Trigonal Ag6BiSbSe6 from first principles

Ag6BiSbSe6 was built from Ag3SbSe3 (R3c; itself made from Ag3AsSe3 by substitution) by replacing 50% of the Sb by Bi in an ordered pattern.

Method
PBE: plane-wave DFT (GPAW), gave the structure
HSE06: hybrid DFT (VASP), at the PBE geometry
PET-OMAD-S+D3(BJ): machine-learned potential, relaxed for itself

Computing times, on virtual CPUs of a shared server
Method | k-points | One run
PBE (GPAW) | 4×4×4 | 2.4 min on 6 CPUs
LAK (VASP) | 4×4×4 | not given
HSE06 (VASP) | 2×2×2 | not given
PET-OMAD-S+D3(BJ) | n/a | under 1 s on 1 CPU
One run is the wall time to compute the 14-atom cell from scratch, at fixed geometry with those k-points, plus any analysis of its bands, orbitals and charges, which differs between methods.

Spin-orbit coupling is left out of the properties listed below, though the crystal holds Bi.

Properties
Property | Method and value
Band gap (eV) | PBE gives 0.70, HSE06 gives 1.42
Formation energy (eV/atom) | PBE gives −0.145, PET-OMAD-S+D3(BJ) gives −0.058
Volume per atom (Å³) | PBE gives 25.81, PET-OMAD-S+D3(BJ) gives 21.59
Bulk modulus (GPa) | PET-OMAD-S+D3(BJ) gives 34
Harmonic-mean electron mass (m_e) | PBE gives 0.384
Harmonic-mean hole mass (m_e) | PBE gives 0.47

In PBE the gap is indirect; the valence edge is mainly Se p and Ag d.

Stability
At 0 K, local-orbital AM05 in the program SIESTA finds a vibration that is very soft or unstable.

Structure
data_Ag6BiSbSe6
_symmetry_space_group_name_H-M 'R3'
_symmetry_Int_Tables_number 146
_cell_length_a 11.842
_cell_length_b 11.842
_cell_length_c 8.928
_cell_angle_alpha 90
_cell_angle_beta 90
_cell_angle_gamma 120
loop_
_atom_site_label
_atom_site_fract_x
_atom_site_fract_y
_atom_site_fract_z
Se1 0.5601 0.1157 0.1934
Se2 0.2039 0.4323 0.0419
Ag1 0.3383 0.0728 0.0804
Ag2 0.282 0.296 0.1924
Bi1 0 0 0.5269
Sb1 0 0 0.0166